Tetragonal Ba2MgS2Cl2 from first principles

This crystal was derived from Ba2MgS2I2 (I4/mmm) by replacing I by Cl.

We optimised the atoms and lattice with plane-wave r2SCAN in VASP, keeping the symmetry. We then ran the hybrid HSE06 (VASP) on the result. For comparison we relaxed it with PBEsol (VASP) and the machine-learned potential PET-OMat-S+D3(BJ).

Computing times, on virtual CPUs of a shared Intel Xeon server
Method | k-points | One run
r2SCAN (VASP) | 5×5×5 | 2.8 min on 1 CPU
PBEsol (VASP) | 5×5×5 | 1.7 min on 1 CPU
TPSSh (VASP) | 3×3×3 | 1.7 min on 4 CPUs
HSE06 (VASP) | 3×3×3 | 2.6 min on 4 CPUs
HSE06+BSE (VASP) | 5×5×5 | 14 min on 16 CPUs
PET-OMat-S+D3(BJ) | n/a | under 1 s on 1 CPU
One run is the wall time to compute the 7-atom cell from scratch, at fixed geometry with those k-points, plus any analysis of its bands, orbitals and charges, which differs between methods. The time of a method with +BSE in its name includes its semilocal bands and screening, but not the run whose gap it borrows.

The formation energy's elemental references include the S8 molecule.

Tetragonal, I4/mmm (No. 139), with a = 4.942 Å, c = 15.943 Å
Mg 2a (0, 0, 0)
S 4c (0, 1/2, 0)
Cl 4e (0, 0, 0.1783)
Ba 4e (0, 0, 0.3759)

Mg has 2 Cl at 2.84 and 4 S at 2.47 Å.

At 0 K, PBEsol finds it unstable, with imaginary vibration at the zone centre (down to 45i cm⁻¹), though PBEsol in the program GPAW finds no imaginary vibration at the zone centre.

Property | Method and value
Band gap (eV) | r2SCAN gives 3.04, HSE06 gives 3.53, PBEsol gives 2.57
Formation energy (eV/atom) | r2SCAN gives −2.375, PBEsol gives −2.117, PET-OMat-S+D3(BJ) gives −2.265
Volume per atom (Å³) | r2SCAN gives 27.81, PBEsol gives 26.89, PET-OMat-S+D3(BJ) gives 27.42
Bulk modulus (GPa) | PBEsol gives 42, PET-OMat-S+D3(BJ) gives 41
Harmonic-mean electron mass (m_e) | PBEsol gives 0.861
Harmonic-mean hole mass (m_e) | r2SCAN gives 0.80, PBEsol gives 0.79
Mean electronic permittivity | PBEsol gives 4.15
Shear modulus (GPa) | PBEsol gives 19, PET-OMat-S+D3(BJ) gives 19

In r2SCAN the gap is indirect; the valence edge is mainly S p; the conduction edge is mainly Ba d and Mg s. Excitons were added by the Bethe-Salpeter equation (HSE06+BSE, in VASP), on r2SCAN bands moved rigidly to the gap of HSE06. In tests, such excitons' binding energies lay 10 to 90% above those of published calculations. The ions are held still. In a polar crystal their screening weakens the real binding, at times severalfold if it is well under 1 eV. The equation's k-mesh and limited bands can put its refractive index 5% off, or 10% near the absorption edge. HSE06's gap is often 1 to 3 eV too narrow in a wide-gap crystal, and about 1 eV in a thin film, which puts the excitons too low by as much, and an index up to 15% too high. In HSE06+BSE, the lowest direct exciton's binding energy is 0.65 eV and the mean refractive index at 589 nm is 2.15. The binding energy counts from the smallest direct gap, and that exciton is dark or weak.